Relaxed structures: AuCdSn2

The outermost plane of Sn on both faces of a (10-10) film of AuCdSn2 was replaced by Si, Ge or Sb. The film has 12 atoms in its cell. They relaxed, at the in-plane lattice that an earlier step gave it.

A (10-10) film of AuCdSn2, about 12 Å thick (on the ordered crystal's own axes), relaxed in PBEsol (VASP):
12
Lattice="4.4972 0 0 0 5.5965 0 0 0 23.3859" pbc="T T F"
Sn 0 1.617 6.716
Cd 2.249 5.481 7.724
Au 2.249 2.692 7.908
Sn 0 3.968 8.991
Sn 2.249 1.591 10.479
Cd 0 0 11.693
Au 0 2.798 11.693
Sn 2.249 4.005 12.907
Sn 0 1.629 14.395
Au 2.249 2.904 15.478
Cd 2.249 0.115 15.662
Sn 0 3.98 16.669

A (10-10) film of AuCdSn2, about 12 Å thick (on the ordered crystal's own axes), with Si for the outermost Sn, relaxed in PBEsol (VASP):
12
Lattice="4.4972 0 0 0 5.5965 0 0 0 22.9499" pbc="T T F"
Si 0 1.725 6.865
Cd 2.249 5.447 7.443
Au 2.249 2.611 7.556
Sn 0 3.935 8.776
Sn 2.249 1.59 10.242
Cd 0 0 11.475
Au 0 2.798 11.475
Sn 2.249 4.007 12.708
Sn 0 1.662 14.174
Au 2.249 2.985 15.394
Cd 2.249 0.149 15.507
Si 0 3.871 16.085

A (10-10) film of AuCdSn2, about 12 Å thick (on the ordered crystal's own axes), with Ge for the outermost Sn, relaxed in PBEsol (VASP):
12
Lattice="4.4972 0 0 0 5.5965 0 0 0 22.9499" pbc="T T F"
Ge 0 1.657 6.737
Cd 2.249 5.466 7.499
Au 2.249 2.639 7.636
Sn 0 3.935 8.755
Sn 2.249 1.591 10.265
Cd 0 0 11.475
Au 0 2.798 11.475
Sn 2.249 4.005 12.685
Sn 0 1.661 14.195
Au 2.249 2.957 15.314
Cd 2.249 0.131 15.451
Ge 0 3.939 16.213

A (10-10) film of AuCdSn2, about 12 Å thick (on the ordered crystal's own axes), with Sb for the outermost Sn, relaxed in PBEsol (VASP):
12
Lattice="4.4972 0 0 0 5.5965 0 0 0 22.9499" pbc="T T F"
Sb 0 1.706 6.411
Cd 2.249 0.008 7.457
Au 2.249 2.811 7.703
Sn 0 4.014 8.782
Sn 2.249 1.605 10.274
Cd 0 0 11.475
Au 0 2.798 11.475
Sn 2.249 3.991 12.676
Sn 0 1.583 14.168
Au 2.249 2.785 15.247
Cd 2.249 5.589 15.492
Sb 0 3.89 16.538
